Relaxed structures: CoSnH3

In CoSnH3 at 4 GPa, every Sn atom was replaced by Si, Ge or Cd. Each began in the structure of CoSnH3, and the atoms and the lattice relaxed at 4 GPa within its symmetry.

CoSiH3 (Cmcm), at 4 GPa, relaxed in rVV10:
{"group": "Cmcm", "cell": {"a": 2.791, "b": 13.689, "c": 3.983}, "sites": [["Co", "4c", 0, 0.097, 0.25], ["H", "4c", 0, 0.358, 0.75], ["H", "8f", 0, 0.2185, 0.1444], ["Si", "4c", 0, 0.4387, 0.25]]}

CoCdH3 (Cmcm), at 4 GPa, relaxed in rVV10:
{"group": "Cmcm", "cell": {"a": 3.091, "b": 12.0, "c": 4.577}, "sites": [["Cd", "4c", 0, 0.4009, 0.25], ["Co", "4c", 0, 0.0915, 0.25], ["H", "4c", 0, 0.3701, 0.75], ["H", "8f", 0, 0.1917, 0.056]]}
